Relaxed structures: MnFeP2S6

Sheets with different numbers of (001) layers were taken from layered MnFeP2S6, stacked as in the bulk. Indices refer to the conventional cell of the ordered crystal (C2). Each sheet stands free in vacuum, and its atoms and in-plane lattice relaxed.

A sheet of MnFeP2S6 (C2), 1 layer, spin-polarized, relaxed in rev-vdW-DF2 (VASP):
10
Lattice="5.9124 -0.003 0 -2.9536 5.1217 0 0 0 16.1409" pbc="T T F"
S 3.919 0.017 6.493
S 1.014 1.716 6.493
S 3.938 3.382 6.493
P 0 0 6.971
Fe 2.957 1.705 8.07
Mn 0.002 3.414 8.07
P 0 0 9.17
S 1.993 0.018 9.648
S 4.9 1.714 9.648
S 1.978 3.383 9.648

A sheet of MnFeP2S6 (C2), 2 layers, spin-polarized, relaxed in rev-vdW-DF2 (VASP):
20
Lattice="5.9041 0.0007 0 -2.9463 5.1164 0 0 0 22.4327" pbc="T T F"
S 3.915 0.027 6.482
S 1.015 1.725 6.49
S 3.94 3.389 6.482
P 0.002 0.006 6.964
Fe 2.961 1.705 8.059
Mn -0.001 3.416 8.051
P 0.002 0.002 9.165
S 2 0.012 9.63
S 4.892 1.722 9.634
S 1.971 3.376 9.622
S 0.021 0.002 12.811
S 2.951 1.656 12.803
S -0.034 3.414 12.799
P 1.962 3.393 13.267
Mn 4.907 1.692 14.381
Fe -0.983 5.095 14.374
P 1.958 3.391 15.469
S 0.975 1.655 15.942
S -1.954 3.406 15.951
S 0.947 5.106 15.951
